Relaxed structures: TaVGa

In TaVGa, every Ga atom was replaced by Ge, In or Sn. Each began in the structure of TaVGa, and the atoms and the lattice relaxed within its symmetry.

TaVGa (Imma), relaxed in N12 (VASP):
{"group": "Imma", "cell": {"a": 4.879, "b": 5.06, "c": 7.228}, "sites": [["Ga", "4a", 0, 0, 0], ["Ta", "4e", 0, 0.25, 0.6247], ["V", "4c", 0.25, 0.25, 0.25]]}

TaVGe (Imma), relaxed in N12 (VASP):
{"group": "Imma", "cell": {"a": 4.883, "b": 5.128, "c": 7.032}, "sites": [["Ge", "4a", 0, 0, 0], ["Ta", "4e", 0, 0.25, 0.3738], ["V", "4d", 0.25, 0.25, 0.75]]}

TaVIn (Imma), relaxed in PBEsol (our DFT code):
{"group": "Imma", "cell": {"a": 4.967, "b": 5.421, "c": 7.571}, "sites": [["In", "4a", 0, 0, 0], ["Ta", "4e", 0, 0.25, 0.6299], ["V", "4c", 0.25, 0.25, 0.25]]}

TaVIn (Imma), relaxed in N12 (VASP):
{"group": "Imma", "cell": {"a": 5.001, "b": 5.411, "c": 7.553}, "sites": [["In", "4a", 0, 0, 0], ["Ta", "4e", 0, 0.25, 0.6278], ["V", "4c", 0.25, 0.25, 0.25]]}

TaVIn (Imma), relaxed in r2SCAN+SOC (our DFT code):
{"group": "Imma", "cell": {"a": 5.053, "b": 5.412, "c": 7.601}, "sites": [["In", "4a", 0, 0, 0], ["Ta", "4e", 0, 0.25, 0.6271], ["V", "4c", 0.25, 0.25, 0.25]]}

TaVIn (Imma), relaxed in HSE06 (our DFT code):
{"group": "Imma", "cell": {"a": 5.091, "b": 5.363, "c": 7.577}, "sites": [["In", "4a", 0, 0, 0], ["Ta", "4e", 0, 0.25, 0.6239], ["V", "4c", 0.25, 0.25, 0.25]]}

TaVSn (Imma), relaxed in N12 (VASP):
{"group": "Imma", "cell": {"a": 5.0, "b": 5.609, "c": 7.301}, "sites": [["Sn", "4a", 0, 0, 0], ["Ta", "4e", 0, 0.25, 0.3764], ["V", "4d", 0.25, 0.25, 0.75]]}

TaVSn (Imma), relaxed in r2SCAN+SOC (our DFT code):
{"group": "Imma", "cell": {"a": 5.094, "b": 5.646, "c": 7.268}, "sites": [["Sn", "4a", 0, 0, 0], ["Ta", "4e", 0, 0.25, 0.3845], ["V", "4d", 0.25, 0.25, 0.75]]}

TaVSn (Imma), relaxed in HSE06 (our DFT code):
{"group": "Imma", "cell": {"a": 5.117, "b": 5.632, "c": 7.218}, "sites": [["Sn", "4a", 0, 0, 0], ["Ta", "4e", 0, 0.25, 0.3912], ["V", "4d", 0.25, 0.25, 0.75]]}

TaVSn (Imma), held on the lattice of TaVGa, relaxed in r2SCAN (our DFT code):
{"group": "Imma", "cell": {"a": 4.945, "b": 5.049, "c": 7.255}, "sites": [["Sn", "4a", 0, 0, 0], ["Ta", "4e", 0, 0.25, 0.6265], ["V", "4c", 0.25, 0.25, 0.25]]}

TaVSn (Imma), held on the lattice of TaVGa, relaxed in PBEsol (our DFT code):
{"group": "Imma", "cell": {"a": 4.891, "b": 5.045, "c": 7.211}, "sites": [["Sn", "4a", 0, 0, 0], ["Ta", "4e", 0, 0.25, 0.627], ["V", "4c", 0.25, 0.25, 0.25]]}

TaVSn (Imma), held on the lattice of TaVGa, relaxed in N12 (VASP):
{"group": "Imma", "cell": {"a": 4.88, "b": 5.06, "c": 7.228}, "sites": [["Sn", "4a", 0, 0, 0], ["Ta", "4e", 0, 0.25, 0.6262], ["V", "4c", 0.25, 0.25, 0.25]]}

TaVSn (Imma), held on the lattice of TaVGa, relaxed in r2SCAN+SOC (our DFT code):
{"group": "Imma", "cell": {"a": 4.942, "b": 5.048, "c": 7.255}, "sites": [["Sn", "4a", 0, 0, 0], ["Ta", "4e", 0, 0.25, 0.6264], ["V", "4c", 0.25, 0.25, 0.25]]}

TaVSn (Imma), held on the lattice of TaVGa, relaxed in HSE06 (our DFT code):
{"group": "Imma", "cell": {"a": 4.957, "b": 5.028, "c": 7.26}, "sites": [["Sn", "4a", 0, 0, 0], ["Ta", "4e", 0, 0.25, 0.6261], ["V", "4c", 0.25, 0.25, 0.25]]}
